Crystal record: Zr5TaC4 (P3m1)

This crystal was modelled from Ti5TaC4 (P3m1; itself made from Ti3C2 by substitution) by replacing Ti by Zr.

VASP relaxed the cell in PBE, with PBE PAW potentials (C, Zr_sv, Ta_pv), a 520 eV cutoff, Gaussian smearing of 0.1 eV. A copy was also relaxed with the machine-learned potential PET-OMat-S.

Computing times, on virtual CPUs of a shared server
Method | k-points | One run
PBE (VASP) | 12×12×2 | 2 min on 4 CPUs
r2SCAN+rVV10 (VASP) | 12×12×2 | 6.7 min on 16 CPUs
PET-OMat-S | n/a | under 1 s on 1 CPU
One run is the wall time to compute the 10-atom cell from scratch, at fixed geometry with those k-points, plus any analysis of its bands, orbitals and charges, which differs between methods.

A machine-learned potential finds that this structure, once disturbed, distorts and gains at least 61 meV per atom. The density of states is a broadened average over interpolated bands, and can be 20% or more from the value at the Fermi level itself. The formation energy's elemental references include diamond-cubic C.

data_Zr5TaC4
_symmetry_space_group_name_H-M 'P3m1'
_symmetry_Int_Tables_number 156
_cell_length_a 3.303
_cell_length_b 3.303
_cell_length_c 16.392
_cell_angle_alpha 90
_cell_angle_beta 90
_cell_angle_gamma 120
loop_
_atom_site_label
_atom_site_fract_x
_atom_site_fract_y
_atom_site_fract_z
C1 0.6667 0.3333 0.9071
C2 0.3333 0.6667 0.4168
C3 0.6667 0.3333 0.5901
C4 0.3333 0.6667 0.0822
Zr1 0.6667 0.3333 0.3449
Zr2 0.6667 0.3333 0.1536
Zr3 0.3333 0.6667 0.6618
Zr4 0 0 0.9961
Zr5 0 0 0.5031
Ta1 0.3333 0.6667 0.8443

At 0 K, PET-OMat-S finds it unstable, with imaginary vibration at the zone centre (down to 39i cm⁻¹).

Method | Formation energy (eV/atom) | Volume per atom (Å³) | Density of states at E_F (states/eV per atom)
PBE | −0.677 | 15.49 | 0.54
PET-OMat-S | −0.687 | 15.51 | n/a

It has no band gap in PBE, and the states at the Fermi level are mainly Zr d and Ta d.